Relaxed structures: NbB3

The amount of W in NbB3 was varied, by putting it in place of one Nb atom in cells of 48 and 16 atoms. In each cell the atoms and the lattice relaxed.

NbB3 (C2/c), relaxed in PBEsol (our DFT code):
{"group": "C2/c", "cell": {"a": 5.335, "b": 3.071, "c": 16.688, "beta": 93.47}, "sites": [["B", "8f", 0.1171, 0.4559, 0.5502], ["B", "8f", 0.167, 0.4558, 0.75], ["B", "8f", 0.2104, 0.4396, 0.9499], ["Nb", "8f", 0.0182, 0.0445, 0.3483]]}

NbB3 (C2/c), relaxed in HSE06 (our DFT code):
{"group": "C2/c", "cell": {"a": 5.335, "b": 3.071, "c": 16.704, "beta": 93.45}, "sites": [["B", "8f", 0.1165, 0.456, 0.55], ["B", "8f", 0.1671, 0.4557, 0.75], ["B", "8f", 0.2105, 0.4379, 0.9501], ["Nb", "8f", 0.0177, 0.0446, 0.3482]]}

NbB3 (C2/c), relaxed in HSE03+SOC (our DFT code):
{"group": "C2/c", "cell": {"a": 5.336, "b": 3.072, "c": 16.717, "beta": 93.44}, "sites": [["B", "8f", 0.1166, 0.4559, 0.55], ["B", "8f", 0.167, 0.4558, 0.75], ["B", "8f", 0.2105, 0.4381, 0.9501], ["Nb", "8f", 0.0177, 0.0445, 0.3483]]}

NbB3 (C2/c), relaxed in rev-vdW-DF2 (CP2K):
{"group": "C2/c", "cell": {"a": 5.346, "b": 3.079, "c": 16.944, "beta": 93.32}, "sites": [["B", "8f", 0.1178, 0.4573, 0.5498], ["B", "8f", 0.167, 0.4575, 0.75], ["B", "8f", 0.2097, 0.4411, 0.9502], ["Nb", "8f", 0.0177, 0.0427, 0.3488]]}

W substituting for Nb in NbB3 (C2/c), 8.33% W, relaxed in r2SCAN (our DFT code):
48
Lattice="2.6712 -4.609 0.0001 -2.6721 -4.6095 0.0009 0.9897 0.002 -16.7715" pbc="T T T"
B 1.57 -7.811 -15.957
B 2.497 -6.322 -15.954
B -0.177 -4.793 -15.96
B 1.578 -4.739 -15.952
B 2.496 -3.247 -15.94
B 1.577 -1.667 -15.935
Nb 0.747 -6.279 -14.24
Nb 3.417 -4.741 -14.241
Nb 0.746 -3.206 -14.247
B -0.149 -4.74 -12.582
B 1.637 -4.74 -12.583
B -1.034 -3.205 -12.583
B 2.522 -3.203 -12.583
B -0.148 -1.668 -12.583
B 1.637 -1.669 -12.583
Nb 0.742 -6.278 -10.923
Nb -1.93 -4.741 -10.924
Nb 0.742 -3.204 -10.924
B -0.079 -7.812 -9.215
B -1.004 -6.327 -9.212
B 1.669 -4.79 -9.213
B -0.079 -4.738 -9.214
B -1.003 -3.252 -9.213
B -0.08 -1.667 -9.215
B 1.065 -7.552 -7.537
B 1.99 -5.963 -7.539
B 1.064 -4.477 -7.539
B -0.682 -4.428 -7.537
B 1.989 -2.891 -7.542
B 1.067 -1.404 -7.535
Nb 0.244 -6.014 -5.844
Nb 2.914 -4.477 -5.813
Nb 0.246 -2.938 -5.813
B -0.646 -7.543 -4.168
B 1.135 -7.546 -4.176
B -1.528 -6.013 -4.168
B 2.016 -6.011 -4.173
B -0.647 -4.48 -4.175
B 1.134 -4.482 -4.172
W 0.249 -6.01 -2.543
Nb -2.424 -4.475 -2.544
Nb 0.238 -2.941 -2.543
B -0.58 -7.553 -0.852
B -0.574 -4.486 -0.87
B 1.166 -4.434 -0.858
B -1.508 -2.88 -0.865
B -0.588 -1.402 -0.861
B -1.507 -5.96 -0.845

W substituting for Nb in NbB3 (C2/c), 8.33% W, relaxed in PBEsol (our DFT code):
48
Lattice="2.6646 -4.5965 -0.0016 -2.6659 -4.5972 0.0035 1.0006 0.0035 -16.6381" pbc="T T T"
B 1.575 -7.79 -15.823
B 2.498 -6.302 -15.821
B -0.169 -4.777 -15.824
B 1.582 -4.726 -15.818
B 2.498 -3.236 -15.808
B 1.582 -1.662 -15.803
Nb 0.751 -6.262 -14.122
Nb 3.415 -4.729 -14.125
Nb 0.75 -3.198 -14.129
B -0.139 -4.728 -12.481
B 1.642 -4.728 -12.483
B -1.023 -3.196 -12.481
B 2.525 -3.195 -12.484
B -0.139 -1.663 -12.482
B 1.642 -1.664 -12.483
Nb 0.751 -6.261 -10.839
Nb -1.914 -4.729 -10.837
Nb 0.752 -3.195 -10.84
B -0.072 -7.789 -9.148
B -0.993 -6.304 -9.145
B 1.673 -4.771 -9.147
B -0.072 -4.724 -9.148
B -0.992 -3.239 -9.146
B -0.072 -1.661 -9.149
B 1.068 -7.531 -7.473
B 1.99 -5.951 -7.476
B 1.068 -4.465 -7.475
B -0.676 -4.42 -7.472
B 1.989 -2.887 -7.479
B 1.07 -1.4 -7.472
Nb 0.246 -5.996 -5.794
Nb 2.91 -4.463 -5.771
Nb 0.248 -2.929 -5.769
B -0.641 -7.522 -4.137
B 1.136 -7.525 -4.145
B -1.521 -5.996 -4.136
B 2.016 -5.994 -4.142
B -0.641 -4.465 -4.143
B 1.136 -4.468 -4.142
W 0.254 -5.992 -2.526
Nb -2.413 -4.461 -2.521
Nb 0.246 -2.931 -2.523
B -0.569 -4.472 -0.862
B 1.169 -4.423 -0.853
B -1.498 -2.875 -0.857
B -0.581 -1.398 -0.853
B -0.575 -7.531 -0.846
B -1.497 -5.946 -0.839

W substituting for Nb in NbB3 (C2/c), 8.33% W, relaxed in HSE06 (our DFT code):
48
Lattice="2.6634 -4.5936 -0.0019 -2.6645 -4.5942 0.0026 0.9986 0.0014 -16.6728" pbc="T T T"
B 1.573 -7.788 -15.861
B 2.498 -6.306 -15.859
B -0.168 -4.782 -15.863
B 1.581 -4.726 -15.856
B 2.498 -3.241 -15.845
B 1.58 -1.665 -15.839
Nb 0.753 -6.263 -14.156
Nb 3.415 -4.731 -14.16
Nb 0.752 -3.201 -14.164
B -0.139 -4.73 -12.508
B 1.642 -4.73 -12.509
B -1.022 -3.199 -12.508
B 2.524 -3.198 -12.51
B -0.138 -1.668 -12.508
B 1.642 -1.668 -12.51
Nb 0.749 -6.263 -10.859
Nb -1.914 -4.731 -10.858
Nb 0.751 -3.198 -10.859
B -0.067 -7.79 -9.162
B -0.99 -6.312 -9.158
B 1.675 -4.779 -9.16
B -0.067 -4.726 -9.161
B -0.989 -3.247 -9.16
B -0.068 -1.665 -9.162
B 1.061 -7.523 -7.494
B 1.985 -5.938 -7.497
B 1.06 -4.459 -7.496
B -0.68 -4.409 -7.491
B 1.984 -2.876 -7.5
B 1.064 -1.395 -7.491
Nb 0.245 -5.989 -5.813
Nb 2.907 -4.457 -5.781
Nb 0.248 -2.923 -5.779
B 1.134 -7.517 -4.155
B 2.013 -5.987 -4.152
B -0.643 -4.46 -4.153
B 1.134 -4.462 -4.151
B -0.642 -7.514 -4.144
B -1.522 -5.989 -4.144
W 0.252 -5.985 -2.526
Nb -2.412 -4.456 -2.528
Nb 0.239 -2.927 -2.529
B -0.568 -4.468 -0.865
B 1.165 -4.414 -0.854
B -1.5 -2.866 -0.858
B -0.582 -1.395 -0.855
B -0.574 -7.527 -0.846
B -1.5 -5.934 -0.837

W substituting for Nb in NbB3 (C2/c), 25% W, relaxed in r2SCAN (our DFT code):
16
Lattice="-0.0012 -3.0672 -0.001 -2.6682 1.5325 -0.0025 0.9667 -0.0051 -16.6864" pbc="T T T"
B -0.177 -1.702 -15.898
B -1.091 -0.13 -15.895
Nb 0.736 -0.132 -14.189
B -0.156 -1.664 -12.527
B -1.042 -0.131 -12.529
Nb -1.936 1.403 -10.869
B -0.09 -1.662 -9.158
B -1.014 -0.178 -9.157
B -0.698 -1.366 -7.483
B -1.621 0.121 -7.481
Nb 0.226 -2.946 -5.762
B -0.667 -1.408 -4.123
B -1.549 0.121 -4.125
W -2.441 -1.412 -2.538
B -0.587 -1.413 -0.895
B -1.515 0.18 -0.889

W substituting for Nb in NbB3 (C2/c), 25% W, relaxed in PBEsol (our DFT code):
16
Lattice="-0.0011 -3.0591 -0.0014 -2.6622 1.5286 -0.0002 0.9773 -0.0076 -16.5662" pbc="T T T"
B -0.171 -1.702 -15.773
B -1.082 -0.136 -15.769
Nb 0.74 -0.137 -14.079
B -0.148 -1.665 -12.434
B -1.032 -0.136 -12.436
Nb -1.922 1.393 -10.793
B -0.084 -1.667 -9.101
B -1.003 -0.184 -9.096
B -0.691 -1.358 -7.43
B -1.609 0.127 -7.425
Nb 0.229 -2.935 -5.726
B -0.66 -1.401 -4.099
B -1.54 0.124 -4.1
W -2.426 -1.403 -2.518
B -0.582 -1.406 -0.885
B -1.506 0.179 -0.878

W substituting for Nb in NbB3 (C2/c), 25% W, relaxed in HSE06 (our DFT code):
16
Lattice="-0.0018 -3.0578 -0.0019 -2.6609 1.5273 0.0001 0.9773 -0.0101 -16.5883" pbc="T T T"
B -0.169 -1.703 -15.798
B -1.081 -0.135 -15.796
Nb 0.743 -0.139 -14.102
B -0.147 -1.665 -12.452
B -1.029 -0.138 -12.453
Nb -1.92 1.391 -10.805
B -0.08 -1.665 -9.109
B -1.001 -0.188 -9.105
B -0.694 -1.358 -7.443
B -1.613 0.123 -7.437
Nb 0.227 -2.936 -5.734
B -0.664 -1.402 -4.104
B -1.541 0.121 -4.107
W -2.434 -1.406 -2.517
B -0.576 -1.408 -0.882
B -1.504 0.184 -0.877

W substituting for Nb in NbB3 (C2/c), 25% W, relaxed in HSE03+SOC (our DFT code):
16
Lattice="-0.0017 -3.0579 -0.0015 -2.6609 1.5275 0.0003 0.9796 -0.008 -16.6117" pbc="T T T"
B -0.168 -1.702 -15.819
B -1.081 -0.134 -15.817
Nb 0.743 -0.137 -14.121
B -0.146 -1.664 -12.469
B -1.028 -0.136 -12.47
Nb -1.919 1.393 -10.82
B -0.078 -1.663 -9.122
B -1 -0.185 -9.118
B -0.693 -1.359 -7.454
B -1.612 0.123 -7.449
Nb 0.228 -2.935 -5.744
B -0.662 -1.402 -4.11
B -1.54 0.122 -4.112
W -2.429 -1.405 -2.519
B -0.576 -1.407 -0.881
B -1.502 0.183 -0.876

W substituting for Nb in NbB3 (C2/c), 25% W, relaxed in rev-vdW-DF2 (CP2K):
16
Lattice="-0.0011 -3.0631 -0.0007 -2.6648 1.5306 -0.0025 0.9663 -0.0037 -16.8194" pbc="T T T"
B -0.176 -1.695 -16.026
B -1.088 -0.127 -16.025
Nb 0.734 -0.129 -14.31
B -0.156 -1.658 -12.627
B -1.041 -0.128 -12.63
Nb -1.933 1.405 -10.949
B -0.092 -1.657 -9.229
B -1.013 -0.171 -9.23
B -0.696 -1.369 -7.544
B -1.616 0.12 -7.544
Nb 0.225 -2.944 -5.819
B -0.665 -1.408 -4.15
B -1.546 0.119 -4.152
W -2.432 -1.411 -2.547
B -0.588 -1.412 -0.901
B -1.513 0.174 -0.897
